Crystal record: BaPd5Ga2 (Immm)

The starting structure is a calculated one from the Alexandria database (agm003476230).

How was it computed?
r2SCAN: meta-GGA DFT (our DFT code), gave the structure
PBEsol: plane-wave DFT (our DFT code), relaxed for itself
PET-OMat-S: machine-learned potential, relaxed for itself

Computing times, on virtual CPUs of a shared AMD EPYC server
Method | k-points | One run
r2SCAN (our DFT code) | 11×11×11 | 2.5 min on 2 CPUs
r2SCAN (VASP) | 11×11×11 | not given
PBEsol (our DFT code) | 11×11×11 | 2.6 min on 1 CPU
HSE06 (our DFT code) | 10×10×10 | 2.1 min on 16 CPUs
HSEsol (our DFT code) | 10×10×10 | 94 s on 16 CPUs
PET-OMat-S | n/a | under 1 s on 1 CPU
One run is the wall time to compute the 8-atom cell from scratch, at fixed geometry with those k-points, plus any analysis of its bands, orbitals and charges, which differs between methods.

The density of states is a broadened average over interpolated bands, and can be 20% or more from the value at the Fermi level itself.

Where are the atoms?
The crystal is orthorhombic (Immm). Its primitive cell in extended XYZ format, in Å:
8
Lattice="-2.0179 3.5593 5.16 2.0179 -3.5593 5.16 2.0179 3.5593 -5.16" pbc="T T T"
Ga 2.018 0 2.748
Ga 0 3.559 2.412
Pd 0 3.559 0
Pd 0 1.371 3.609
Pd 2.018 2.188 1.551
Pd 2.018 2.188 -1.551
Pd 0 1.371 6.711
Ba 0 0 0

What does the calculation predict?
Property | r2SCAN | PBEsol | PET-OMat-S
Formation energy (eV/atom) | −0.658 | −0.622 | −0.617
Volume per atom (Å³) | 18.53 | 17.96 | 19.14
Bulk modulus (GPa) | n/a | 109 | 88
Density of states at E_F (states/eV per atom) | 0.28 | 0.31 | n/a
Shear modulus (GPa) | n/a | 43 | 37
Debye temperature from elasticity (K) | n/a | 273 | 257
Highest phonon at Γ (cm⁻¹) | n/a | 264 | 245

It has no band gap in r2SCAN. It has none in HSE06 or HSEsol either.

What is known of its stability?
At 0 K, PBEsol finds no imaginary vibration at the zone centre.